Computed properties of Ti4Ta2AlCrC4 (P-3m1)

This crystal was built from Ti2TaAlC2 (P63/mmc; itself made from Ti3AlC2 by substitution) by making a 2 + 2 superlattice of Al and Cr (0001) planes (on the ordered crystal's own axes).

How was it computed?
PBEsol: plane-wave DFT (GPAW), gave the structure
PET-OMat-S: machine-learned potential, relaxed for itself

Computing times, on virtual CPUs of a shared server
Method | k-points | One run
PBEsol (GPAW) | 11×11×1 | 27 min on 8 CPUs
PET-OMat-S | n/a | under 1 s on 1 CPU
One run is the wall time to compute the 24-atom cell from scratch, at fixed geometry with those k-points, plus any analysis of its bands, orbitals and charges, which differs between methods.

The formation energy's elemental references include diamond-cubic C. The spins were started parallel, and another order may lie lower.

Where are the atoms?
data_Ti4Ta2AlCrC4
_symmetry_space_group_name_H-M 'P-3m1'
_symmetry_Int_Tables_number 164
_cell_length_a 3.065
_cell_length_b 3.065
_cell_length_c 36.796
_cell_angle_alpha 90
_cell_angle_beta 90
_cell_angle_gamma 120
loop_
_atom_site_label
_atom_site_fract_x
_atom_site_fract_y
_atom_site_fract_z
C1 0.3333 0.6667 0.2167
C2 0.6667 0.3333 0.2892
C3 0.6667 0.3333 0.4639
C4 0.3333 0.6667 0.0364
Cr1 0 0 0.3766
Al1 0 0 0.1266
Ti1 0.6667 0.3333 0.187
Ti2 0.3333 0.6667 0.32
Ti3 0.3333 0.6667 0.4327
Ti4 0.6667 0.3333 0.0658
Ta1 0 0 0.2531
Ta2 0 0 0
Ta3 0 0 0.5

What does the calculation predict?
Property | PBEsol | PET-OMat-S
Formation energy (eV/atom) | −0.631 | −0.628
Spin moment per atom (μB) | 0.19 | n/a
Volume per atom (Å³) | 12.47 | 12.76
Bulk modulus (GPa) | n/a | 200

It has no band gap in PBEsol, and the states at the Fermi level are mainly Ti d and Cr d.

What is known of its stability?
At 0 K, PET-OMat-S finds no imaginary vibration at the zone centre.